Relaxed structures: InBiO4

Films of InBiO4 were cut with (010) or (100) faces. Each has the bulk's composition, and bare surfaces. Indices refer to the conventional cell of the ordered crystal (Cmmm). On the tetragonal axes of the simpler crystal in which In and Bi aren't told apart, (010) is of the type {110} and (100) is of the type {110}. The in-plane lattice was held at the bulk's, and all atoms relaxed.

InBiO4 (Cmmm), relaxed in r2SCAN+D3(BJ)-ATM:
{"group": "Cmmm", "cell": {"a": 6.781, "b": 7.031, "c": 3.343}, "sites": [["Bi", "2a", 0, 0, 0], ["In", "2c", 0, 0.5, 0.5], ["O", "4g", 0.197, 0.5, 0], ["O", "4j", 0, 0.1909, 0.5]]}

The (010) surface of InBiO4 (Cmmm), 10.6 Å film, relaxed in r2SCAN:
18
Lattice="3.3447 0 0 0 6.7909 0 0 0 22.7609" pbc="T T F"
O 1.672 3.395 6.485
O 0 1.29 7.72
O 0 5.501 7.72
Bi 0 3.395 7.751
In 1.672 0 7.928
O 1.672 3.395 9.184
O 1.672 0 10.046
Bi 0 0 11.38
O 0 2.044 11.38
In 1.672 3.395 11.38
O 0 4.747 11.38
O 1.672 0 12.714
O 1.672 3.395 13.577
In 1.672 0 14.833
O 0 1.29 15.041
Bi 0 3.395 15.009
O 0 5.501 15.041
O 1.672 3.395 16.276

The (010) surface of InBiO4 (Cmmm), 10.6 Å film, relaxed in PBEsol:
18
Lattice="3.3535 0 0 0 6.8018 0 0 0 22.7609" pbc="T T F"
O 1.677 3.401 6.473
O 0 1.285 7.701
Bi 0 3.401 7.748
O 0 5.517 7.701
In 1.677 0 7.923
O 1.677 3.401 9.183
O 1.677 0 10.042
Bi 0 0 11.38
O 0 2.056 11.38
In 1.677 3.401 11.38
O 0 4.745 11.38
O 1.677 0 12.718
O 1.677 3.401 13.578
In 1.677 0 14.838
Bi 0 3.401 15.013
O 0 1.285 15.06
O 0 5.517 15.06
O 1.677 3.401 16.288

The (010) surface of InBiO4 (Cmmm), 10.6 Å film, relaxed in r2SCAN+D3(BJ)-ATM:
18
Lattice="3.3431 0 0 0 6.7831 0 0 0 22.7609" pbc="T T F"
O 1.672 3.392 6.494
O 0 1.288 7.73
O 0 5.495 7.73
Bi 0 3.392 7.761
In 1.672 0 7.934
O 1.672 3.392 9.19
O 1.672 0 10.049
Bi 0 0 11.38
O 0 2.042 11.38
In 1.672 3.392 11.38
O 0 4.741 11.38
O 1.672 0 12.712
O 1.672 3.392 13.571
In 1.672 0 14.827
O 0 1.288 15.031
Bi 0 3.392 15
O 0 5.495 15.031
O 1.672 3.392 16.267

The (100) surface of InBiO4 (Cmmm), 10.2 Å film, relaxed in r2SCAN:
18
Lattice="3.3447 0 0 0 7.0531 0 0 0 22.464" pbc="T T F"
O 0 0 6.516
O 1.672 2.213 7.531
O 1.672 4.84 7.531
In 1.672 0 7.717
Bi 0 3.527 7.844
O 0 0 9.172
O 0 3.527 9.866
Bi 0 0 11.232
O 1.672 1.38 11.232
In 1.672 3.527 11.232
O 1.672 5.673 11.232
O 0 3.527 12.598
O 0 0 13.292
Bi 0 3.527 14.62
In 1.672 0 14.747
O 1.672 2.213 14.933
O 1.672 4.84 14.933
O 0 0 15.948

The (100) surface of InBiO4 (Cmmm), 10.2 Å film, relaxed in PBEsol:
18
Lattice="3.3535 0 0 0 7.0637 0 0 0 22.464" pbc="T T F"
O 0 0 6.519
O 1.677 2.212 7.498
O 1.677 4.852 7.498
In 1.677 0 7.726
Bi 0 3.532 7.838
O 0 0 9.16
O 0 3.532 9.871
Bi 0 0 11.232
O 1.677 1.384 11.232
In 1.677 3.532 11.232
O 1.677 5.68 11.232
O 0 3.532 12.593
O 0 0 13.304
Bi 0 3.532 14.626
In 1.677 0 14.738
O 1.677 2.212 14.966
O 1.677 4.852 14.966
O 0 0 15.945

The (100) surface of InBiO4 (Cmmm), 10.2 Å film, relaxed in r2SCAN+D3(BJ)-ATM:
18
Lattice="3.3431 0 0 0 7.0303 0 0 0 22.464" pbc="T T F"
O 0 0 6.521
O 1.672 2.205 7.538
O 1.672 4.826 7.538
In 1.672 0 7.723
Bi 0 3.515 7.85
O 0 0 9.175
O 0 3.515 9.869
Bi 0 0 11.232
O 1.672 1.376 11.232
In 1.672 3.515 11.232
O 1.672 5.654 11.232
O 0 3.515 12.595
O 0 0 13.289
Bi 0 3.515 14.614
In 1.672 0 14.741
O 1.672 2.205 14.926
O 1.672 4.826 14.926
O 0 0 15.943
